Relaxed structures: ZrTi3N4

In ZrTi3N4, one N atom in 16 (next to 4 Ti and 2 Zr) was replaced by B, C or O. All runs used one cell of 32 atoms, in which the atoms and the lattice relaxed.

ZrTi3N4 (I4/mmm), relaxed in r2SCAN:
{"group": "I4/mmm", "cell": {"a": 4.343, "c": 8.664}, "sites": [["N", "4c", 0, 0.5, 0], ["N", "4e", 0, 0, 0.2563], ["Ti", "2b", 0, 0, 0.5], ["Ti", "4d", 0, 0.5, 0.25], ["Zr", "2a", 0, 0, 0]]}

ZrTi3N4 (I4/mmm), relaxed in PBEsol:
{"group": "I4/mmm", "cell": {"a": 4.313, "c": 8.604}, "sites": [["N", "4c", 0, 0.5, 0], ["N", "4e", 0, 0, 0.2565], ["Ti", "2b", 0, 0, 0.5], ["Ti", "4d", 0, 0.5, 0.25], ["Zr", "2a", 0, 0, 0]]}

ZrTi3N4 (I4/mmm), relaxed in HSE06:
{"group": "I4/mmm", "cell": {"a": 4.318, "c": 8.613}, "sites": [["N", "4c", 0, 0.5, 0], ["N", "4e", 0, 0, 0.2566], ["Ti", "2b", 0, 0, 0.5], ["Ti", "4d", 0, 0.5, 0.25], ["Zr", "2a", 0, 0, 0]]}

ZrTi3N4 (I4/mmm), relaxed in HSEsol:
{"group": "I4/mmm", "cell": {"a": 4.291, "c": 8.559}, "sites": [["N", "4c", 0, 0.5, 0], ["N", "4e", 0, 0, 0.2568], ["Ti", "2b", 0, 0, 0.5], ["Ti", "4d", 0, 0.5, 0.25], ["Zr", "2a", 0, 0, 0]]}

B substituting for N (next to 4 Ti and 2 Zr) in ZrTi3N4 (I4/mmm), 1 in 16, relaxed in r2SCAN:
{"group": "Fmmm", "cell": {"a": 8.713, "b": 8.743, "c": 17.365}, "sites": [["B", "4b", 0, 0, 0.5], ["N", "4a", 0, 0, 0], ["N", "8e", 0.25, 0.25, 0], ["N", "8f", 0.25, 0.25, 0.25], ["N", "8i", 0, 0, 0.2489], ["N", "16m", 0, 0.2489, 0.1285], ["N", "16n", 0.2486, 0, 0.1224], ["Ti", "8c", 0, 0.25, 0.25], ["Ti", "8g", 0.2467, 0, 0.5], ["Ti", "8i", 0, 0, 0.1227], ["Ti", "8i", 0, 0, 0.3767], ["Ti", "16j", 0.25, 0.25, 0.1275], ["Zr", "8d", 0.25, 0, 0.25], ["Zr", "8h", 0, 0.2464, 0]]}

B substituting for N (next to 4 Ti and 2 Zr) in ZrTi3N4 (I4/mmm), 1 in 16, relaxed in PBEsol:
{"group": "Fmmm", "cell": {"a": 8.656, "b": 8.68, "c": 17.241}, "sites": [["B", "4b", 0, 0, 0.5], ["N", "4a", 0, 0, 0], ["N", "8e", 0.25, 0.25, 0], ["N", "8f", 0.25, 0.25, 0.25], ["N", "8i", 0, 0, 0.2489], ["N", "16m", 0, 0.2491, 0.1285], ["N", "16n", 0.2489, 0, 0.1222], ["Ti", "8c", 0, 0.25, 0.25], ["Ti", "8g", 0.2485, 0, 0.5], ["Ti", "8i", 0, 0, 0.1236], ["Ti", "8i", 0, 0, 0.3755], ["Ti", "16j", 0.25, 0.25, 0.1268], ["Zr", "8d", 0.25, 0, 0.25], ["Zr", "8h", 0, 0.246, 0]]}

B substituting for N (next to 4 Ti and 2 Zr) in ZrTi3N4 (I4/mmm), 1 in 16, relaxed in HSE06:
{"group": "Fmmm", "cell": {"a": 8.657, "b": 8.697, "c": 17.283}, "sites": [["B", "4b", 0, 0, 0.5], ["N", "4a", 0, 0, 0], ["N", "8e", 0.25, 0.25, 0], ["N", "8f", 0.25, 0.25, 0.25], ["N", "8i", 0, 0, 0.2488], ["N", "16m", 0, 0.249, 0.1286], ["N", "16n", 0.2484, 0, 0.1222], ["Ti", "8c", 0, 0.25, 0.25], ["Ti", "8g", 0.2461, 0, 0.5], ["Ti", "8i", 0, 0, 0.1211], ["Ti", "8i", 0, 0, 0.3776], ["Ti", "16j", 0.25, 0.25, 0.1294], ["Zr", "8d", 0.25, 0, 0.25], ["Zr", "8h", 0, 0.2464, 0]]}

B substituting for N (next to 4 Ti and 2 Zr) in ZrTi3N4 (I4/mmm), 1 in 16, relaxed in HSEsol:
{"group": "Fmmm", "cell": {"a": 8.607, "b": 8.64, "c": 17.17}, "sites": [["B", "4b", 0, 0, 0.5], ["N", "4a", 0, 0, 0], ["N", "8e", 0.25, 0.25, 0], ["N", "8f", 0.25, 0.25, 0.25], ["N", "8i", 0, 0, 0.2488], ["N", "16m", 0, 0.249, 0.1287], ["N", "16n", 0.2486, 0, 0.1221], ["Ti", "8c", 0, 0.25, 0.25], ["Ti", "8g", 0.2469, 0, 0.5], ["Ti", "8i", 0, 0, 0.1215], ["Ti", "8i", 0, 0, 0.3771], ["Ti", "16j", 0.25, 0.25, 0.1289], ["Zr", "8d", 0.25, 0, 0.25], ["Zr", "8h", 0, 0.2464, 0]]}

C substituting for N (next to 4 Ti and 2 Zr) in ZrTi3N4 (I4/mmm), 1 in 16, relaxed in r2SCAN:
{"group": "Fmmm", "cell": {"a": 8.695, "b": 8.721, "c": 17.334}, "sites": [["C", "4b", 0, 0, 0.5], ["N", "4a", 0, 0, 0], ["N", "8e", 0.25, 0.25, 0], ["N", "8f", 0.25, 0.25, 0.25], ["N", "8i", 0, 0, 0.2494], ["N", "16m", 0, 0.2495, 0.1283], ["N", "16n", 0.2491, 0, 0.1221], ["Ti", "8c", 0, 0.25, 0.25], ["Ti", "8g", 0.2442, 0, 0.5], ["Ti", "8i", 0, 0, 0.1227], ["Ti", "8i", 0, 0, 0.3782], ["Ti", "16j", 0.25, 0.25, 0.127], ["Zr", "8d", 0.25, 0, 0.25], ["Zr", "8h", 0, 0.2484, 0]]}

C substituting for N (next to 4 Ti and 2 Zr) in ZrTi3N4 (I4/mmm), 1 in 16, relaxed in PBEsol:
{"group": "Fmmm", "cell": {"a": 8.636, "b": 8.657, "c": 17.215}, "sites": [["C", "4b", 0, 0, 0.5], ["N", "4a", 0, 0, 0], ["N", "8e", 0.25, 0.25, 0], ["N", "8f", 0.25, 0.25, 0.25], ["N", "8i", 0, 0, 0.2495], ["N", "16m", 0, 0.2495, 0.1284], ["N", "16n", 0.2493, 0, 0.1219], ["Ti", "8c", 0, 0.25, 0.25], ["Ti", "8g", 0.2455, 0, 0.5], ["Ti", "8i", 0, 0, 0.1235], ["Ti", "8i", 0, 0, 0.3772], ["Ti", "16j", 0.25, 0.25, 0.1263], ["Zr", "8d", 0.25, 0, 0.25], ["Zr", "8h", 0, 0.2483, 0]]}

C substituting for N (next to 4 Ti and 2 Zr) in ZrTi3N4 (I4/mmm), 1 in 16, relaxed in HSE06:
{"group": "Fmmm", "cell": {"a": 8.639, "b": 8.675, "c": 17.254}, "sites": [["C", "4b", 0, 0, 0.5], ["N", "4a", 0, 0, 0], ["N", "8e", 0.25, 0.25, 0], ["N", "8f", 0.25, 0.25, 0.25], ["N", "8i", 0, 0, 0.2492], ["N", "16m", 0, 0.2496, 0.1284], ["N", "16n", 0.2488, 0, 0.1219], ["Ti", "8c", 0, 0.25, 0.25], ["Ti", "8g", 0.2426, 0, 0.5], ["Ti", "8i", 0, 0, 0.1205], ["Ti", "8i", 0, 0, 0.3798], ["Ti", "16j", 0.25, 0.25, 0.1293], ["Zr", "8d", 0.25, 0, 0.25], ["Zr", "8h", 0, 0.2483, 0]]}

C substituting for N (next to 4 Ti and 2 Zr) in ZrTi3N4 (I4/mmm), 1 in 16, relaxed in HSEsol:
{"group": "Fmmm", "cell": {"a": 8.588, "b": 8.62, "c": 17.142}, "sites": [["C", "4b", 0, 0, 0.5], ["N", "4a", 0, 0, 0], ["N", "8e", 0.25, 0.25, 0], ["N", "8f", 0.25, 0.25, 0.25], ["N", "8i", 0, 0, 0.2492], ["N", "16m", 0, 0.2496, 0.1285], ["N", "16n", 0.2489, 0, 0.1218], ["Ti", "8c", 0, 0.25, 0.25], ["Ti", "8g", 0.2434, 0, 0.5], ["Ti", "8i", 0, 0, 0.1209], ["Ti", "8i", 0, 0, 0.3794], ["Ti", "16j", 0.25, 0.25, 0.1289], ["Zr", "8d", 0.25, 0, 0.25], ["Zr", "8h", 0, 0.2483, 0]]}

O substituting for N (next to 4 Ti and 2 Zr) in ZrTi3N4 (I4/mmm), 1 in 16, relaxed in r2SCAN:
{"group": "Fmmm", "cell": {"a": 8.676, "b": 8.722, "c": 17.323}, "sites": [["N", "4a", 0, 0, 0], ["N", "8e", 0.25, 0.25, 0], ["N", "8f", 0.25, 0.25, 0.25], ["N", "8i", 0, 0, 0.2499], ["N", "16m", 0, 0.2475, 0.3787], ["N", "16n", 0.2484, 0, 0.372], ["O", "4b", 0, 0, 0.5], ["Ti", "8d", 0.25, 0, 0.25], ["Ti", "8h", 0, 0.2336, 0], ["Ti", "8i", 0, 0, 0.127], ["Ti", "8i", 0, 0, 0.368], ["Ti", "16j", 0.25, 0.25, 0.1233], ["Zr", "8c", 0, 0.25, 0.25], ["Zr", "8g", 0.248, 0, 0]]}

O substituting for N (next to 4 Ti and 2 Zr) in ZrTi3N4 (I4/mmm), 1 in 16, relaxed in PBEsol:
{"group": "Fmmm", "cell": {"a": 8.615, "b": 8.66, "c": 17.204}, "sites": [["N", "4a", 0, 0, 0], ["N", "8e", 0.25, 0.25, 0], ["N", "8f", 0.25, 0.25, 0.25], ["N", "8i", 0, 0, 0.2497], ["N", "16m", 0, 0.2477, 0.3788], ["N", "16n", 0.2486, 0, 0.3718], ["O", "4b", 0, 0, 0.5], ["Ti", "8d", 0.25, 0, 0.25], ["Ti", "8h", 0, 0.2345, 0], ["Ti", "8i", 0, 0, 0.1265], ["Ti", "8i", 0, 0, 0.3685], ["Ti", "16j", 0.25, 0.25, 0.1238], ["Zr", "8c", 0, 0.25, 0.25], ["Zr", "8g", 0.2485, 0, 0]]}

O substituting for N (next to 4 Ti and 2 Zr) in ZrTi3N4 (I4/mmm), 1 in 16, relaxed in HSEsol:
{"group": "Fmmm", "cell": {"a": 8.574, "b": 8.62, "c": 17.118}, "sites": [["N", "4a", 0, 0, 0], ["N", "8e", 0.25, 0.25, 0], ["N", "8f", 0.25, 0.25, 0.25], ["N", "8i", 0, 0, 0.2501], ["N", "16m", 0, 0.2471, 0.379], ["N", "16n", 0.2483, 0, 0.3718], ["O", "4b", 0, 0, 0.5], ["Ti", "8d", 0.25, 0, 0.25], ["Ti", "8h", 0, 0.2323, 0], ["Ti", "8i", 0, 0, 0.1282], ["Ti", "8i", 0, 0, 0.3669], ["Ti", "16j", 0.25, 0.25, 0.1216], ["Zr", "8c", 0, 0.25, 0.25], ["Zr", "8g", 0.2479, 0, 0]]}
